Crystal record: Hf2ZrTiSi4 (I4/mmm)

This crystal was built from Hf2ZrTiC4 (I4/mmm; itself made from HfC by substitution) by replacing C by Si.

How was it computed?
Our DFT code relaxed the cell in PBEsol, with our DFT code's soft PAW datasets, plane waves to 420 eV, Gaussian smearing of 0.1 eV. A copy was also relaxed with the machine-learned potential MACE-MPA-0, r2SCAN (our DFT code) and revPBE (VASP).

Computing times, on virtual CPUs of a shared Intel Xeon (Granite Rapids) server
Method | k-points | One run
PBEsol (our DFT code) | 11×11×11 | 5.7 min on 1 CPU
revPBE (VASP) | 11×11×11 | not given
r2SCAN (our DFT code) | 11×11×11 | 3.7 min on 1 CPU
MACE-MPA-0 | n/a | under 1 s on 1 CPU
One run is the wall time to compute the 8-atom cell from scratch, at fixed geometry with those k-points, plus any analysis of its bands, orbitals and charges, which differs between methods.

The density of states is a broadened average over interpolated bands, and can be 20% or more from the value at the Fermi level itself.

Where are the atoms?
The crystal is tetragonal (I4/mmm). Its primitive cell in POSCAR format:
Hf2ZrTiSi4
1.0
-2.6282 2.6282 5.2434
2.6282 -2.6282 5.2434
2.6282 2.6282 -5.2434
Si Ti Zr Hf
4 1 1 2
Direct
0.7441 0.7441 0
0.5 0 0.5
0.2559 0.2559 0
0 0.5 0.5
0.5 0.5 0
0 0 0
0.75 0.25 0.5
0.25 0.75 0.5

What does the calculation predict?
Property | PBEsol | MACE-MPA-0 | r2SCAN | revPBE
Formation energy (eV/atom) | −0.589 | −0.549 | −0.584 | −0.528
Volume per atom (Å³) | 18.11 | 18.45 | 18.66 | 19.00
Bulk modulus (GPa) | 122 | 111 | 118 | n/a
Density of states at E_F (states/eV per atom) | 0.26 | n/a | 0.22 | 0.26
Shear modulus (GPa) | 36 | 47 | 39 | n/a
Highest phonon at Γ (cm⁻¹) | 385 | 348 | 376 | n/a

It has no band gap in PBEsol, and the states at the Fermi level are mainly Si p, Hf d and Ti d.

What is known of its stability?
At 0 K, PBEsol finds no imaginary vibration at the zone centre.